Relaxed structures: TaCo4Ag

One point defect at a time was put into TaCo4Ag: Co vacancy; Ag-on-Co antisite; Ta vacancy. The perfect cell has 24 atoms. Its lattice was held, and the atoms relaxed.

A neutral Co vacancy in TaCo4Ag (F-43m), 24-atom cell, spin-polarized, relaxed in PBEsol:
{"group": "R3m", "cell": {"a": 9.374, "c": 11.481}, "sites": [["Ag", "3a", 0, 0, 0.7505], ["Ag", "9b", 0.1682, 0.3363, 0.0825], ["Co", "9b", 0.082, 0.164, 0.5368], ["Co", "9b", 0.1636, 0.0818, 0.2142], ["Co", "9b", 0.1669, 0.3337, 0.7087], ["Co", "18c", 0.0003, 0.2512, 0.8754], ["Ta", "3a", 0, 0, 0.0001], ["Ta", "9b", 0.1683, 0.3367, 0.3318]]}

A neutral Co vacancy in TaCo4Ag (F-43m), 24-atom cell, spin-polarized, relaxed in r2SCAN (doubtful):
{"group": "R3m", "cell": {"a": 9.53, "c": 11.672}, "sites": [["Ag", "3a", 0, 0, 0.7501], ["Ag", "9b", 0.1675, 0.335, 0.0826], ["Co", "9b", 0.0005, 0.5002, 0.3754], ["Co", "9b", 0.0819, 0.1638, 0.5333], ["Co", "9b", 0.1615, 0.0808, 0.2155], ["Co", "18c", 0.0826, 0.4149, 0.5436], ["Ta", "3a", 0, 0, 0.9993], ["Ta", "9b", 0.1682, 0.3363, 0.3311]]}

A neutral Ag-on-Co antisite in TaCo4Ag (F-43m), 24-atom cell, spin-polarized, relaxed in PBEsol:
{"group": "R3m", "cell": {"a": 9.374, "c": 11.481}, "sites": [["Ag", "3a", 0, 0, 0.3772], ["Ag", "3a", 0, 0, 0.755], ["Ag", "9b", 0.0008, 0.5004, 0.7486], ["Co", "9b", 0.0836, 0.1673, 0.5525], ["Co", "9b", 0.168, 0.084, 0.2012], ["Co", "9b", 0.1684, 0.3367, 0.7086], ["Co", "18c", 0.083, 0.4162, 0.5404], ["Ta", "3a", 0, 0, 0.9988], ["Ta", "9b", 0.1713, 0.3426, 0.3314]]}

A neutral Ag-on-Co antisite in TaCo4Ag (F-43m), 24-atom cell, spin-polarized, relaxed in r2SCAN (doubtful):
{"group": "R3m", "cell": {"a": 9.53, "c": 11.672}, "sites": [["Ag", "3a", 0, 0, 0.3782], ["Ag", "3a", 0, 0, 0.7525], ["Ag", "9b", 0.0004, 0.5002, 0.748], ["Co", "9b", 0.0862, 0.1725, 0.551], ["Co", "9b", 0.166, 0.083, 0.2006], ["Co", "9b", 0.1669, 0.3338, 0.7106], ["Co", "18c", 0.0837, 0.4157, 0.5428], ["Ta", "3a", 0, 0, 0.9953], ["Ta", "9b", 0.1703, 0.3406, 0.3288]]}

A neutral Ta vacancy in TaCo4Ag (F-43m), 24-atom cell, spin-polarized, relaxed in PBEsol:
{"group": "P-43m", "cell": {"a": 6.628}, "sites": [["Ag", "4e", 0.2414, 0.2414, 0.2414], ["Co", "4e", 0.3764, 0.3764, 0.6236], ["Co", "12i", 0.1277, 0.1277, 0.6212], ["Ta", "3c", 0, 0.5, 0.5]]}

A neutral Ta vacancy in TaCo4Ag (F-43m), 24-atom cell, spin-polarized, relaxed in r2SCAN (doubtful):
{"group": "P-43m", "cell": {"a": 6.739}, "sites": [["Ag", "4e", 0.2439, 0.2439, 0.2439], ["Co", "4e", 0.3762, 0.3762, 0.6238], ["Co", "12i", 0.1273, 0.1273, 0.6233], ["Ta", "3c", 0, 0.5, 0.5]]}
